Trigonal MgPb2Sn2Se5 from first principles

MgPb2Sn2Se5 was modelled from MgCd2Sn2Se5 (R3m; itself made from CdSe by substitution) by replacing Cd by Pb.

We optimised the atoms and lattice with plane-wave r2SCAN in our DFT code, keeping the symmetry. For comparison we relaxed it with the hybrid HSE06 (our DFT code), PBEsol (our DFT code) and r2SCAN+rVV10+SOC (our DFT code).

Computing times, on virtual CPUs of a shared AMD EPYC server
Method | k-points | One run
r2SCAN (our DFT code) | 8×8×8 | 3.4 min on 1 CPU
PBEsol (our DFT code) | 8×8×8 | 2.6 min on 1 CPU
rMS-RPBEl (VASP) | 8×8×8 | not given
r2SCAN+rVV10+SOC (our DFT code) | 8×8×8 | 2.8 min on 4 CPUs
HISS (our DFT code) | 8×8×8 | 1.9 min on 16 CPUs
HSE06 (our DFT code) | 8×8×8 | 98 s on 16 CPUs
One run is the wall time to compute the 10-atom cell from scratch, at fixed geometry with those k-points, plus any analysis of its bands, orbitals and charges, which differs between methods.

The density of states is a broadened average over interpolated bands, and can be 20% or more from the value at the Fermi level itself.

The crystal is trigonal, R3m (No. 160, hexagonal axes), with a = 4.223 Å, c = 52.223 Å. Its sites are Mg 3a (0, 0, 0.7991); Se 3a (0, 0, 0.3022), 3a (0, 0, 0.8978), 3a (0, 0, 0.4926), 3a (0, 0, 0.1038), 3a (0, 0, 0.7024); Pb 3a (0, 0, 0.6003), 3a (0, 0, 0.1963); Sn 3a (0, 0, 0.0026), 3a (0, 0, 0.4029).

Property | r2SCAN | HSE06 | PBEsol | r2SCAN+rVV10+SOC
Band gap (eV) | 0.15 | 0.29 | 0.00 | 0.00
Formation energy (eV/atom) | −0.694 | −0.648 | −0.619 | −0.659
Volume per atom (Å³) | 26.88 | 26.80 | 26.03 | 26.37
Density of states at E_F (states/eV per atom) | n/a | n/a | 0.02 | 0.03
Highest phonon at Γ (cm⁻¹) | 232 | n/a | 227 | n/a

Local-orbital vdW-DF in the program SIESTA disagrees on the volume per atom, giving 29.44 Å³. Local-orbital rev-vdW-DF2 in the program CP2K has no result, as it failed a test of convergence.

At 0 K, r2SCAN finds no imaginary vibration at the zone centre.